Relaxed structures: Cu3VS4

One point defect at a time was put into Cu3VS4: V vacancy; Cu-on-V antisite; Cu vacancy (site 1 of 2). The perfect cell has 32 atoms. Its lattice was held, and the atoms relaxed.

Cu3VS4 (I-42m), relaxed in PBEsol (VASP):
{"group": "I-42m", "cell": {"a": 5.196, "c": 10.242}, "sites": [["Cu", "2b", 0, 0, 0.5], ["Cu", "4d", 0, 0.5, 0.25], ["S", "8i", 0.243, 0.243, 0.8771], ["V", "2a", 0, 0, 0]]}

A neutral V vacancy in Cu3VS4 (I-42m), 32-atom cell, spin-polarized, relaxed in PBEsol (VASP):
{"group": "I-4m2", "cell": {"a": 7.348, "c": 20.483}, "sites": [["Cu", "4e", 0, 0, 0.2505], ["Cu", "4f", 0, 0.5, 0.5096], ["Cu", "16j", 0.2382, 0.25, 0.8787], ["S", "8i", 0, 0.2312, 0.9442], ["S", "8i", 0, 0.2458, 0.4396], ["S", "8i", 0, 0.2567, 0.1878], ["S", "8i", 0, 0.2575, 0.6872], ["V", "2b", 0, 0, 0.5], ["V", "2c", 0, 0.5, 0.25], ["V", "2d", 0, 0.5, 0.75]]}

A neutral Cu-on-V antisite in Cu3VS4 (I-42m), 32-atom cell, relaxed in PBEsol (VASP):
{"group": "I-4m2", "cell": {"a": 7.348, "c": 20.483}, "sites": [["Cu", "2a", 0, 0, 0], ["Cu", "4e", 0, 0, 0.2479], ["Cu", "4f", 0, 0.5, 0.5046], ["Cu", "16j", 0.2472, 0.2527, 0.624], ["S", "8i", 0, 0.2454, 0.4395], ["S", "8i", 0, 0.246, 0.9381], ["S", "8i", 0, 0.2543, 0.6894], ["S", "8i", 0, 0.2583, 0.1876], ["V", "2b", 0, 0, 0.5], ["V", "2c", 0, 0.5, 0.25], ["V", "2d", 0, 0.5, 0.75]]}

A neutral Cu vacancy (site 1 of 2) in Cu3VS4 (I-42m), 32-atom cell, relaxed in PBEsol (VASP):
{"group": "I-4", "cell": {"a": 7.348, "c": 20.483}, "sites": [["Cu", "2a", 0, 0, 0], ["Cu", "2c", 0, 0.5, 0.25], ["Cu", "2d", 0, 0.5, 0.75], ["Cu", "4e", 0, 0, 0.2485], ["Cu", "4f", 0, 0.5, 0.0032], ["Cu", "8g", 0.2438, 0.2455, 0.3767], ["S", "8g", 0.0033, 0.251, 0.1855], ["S", "8g", 0.005, 0.748, 0.9369], ["S", "8g", 0.0085, 0.2487, 0.6868], ["S", "8g", 0.0133, 0.7562, 0.4369], ["V", "8g", 0.2491, 0.2506, 0.1243]]}
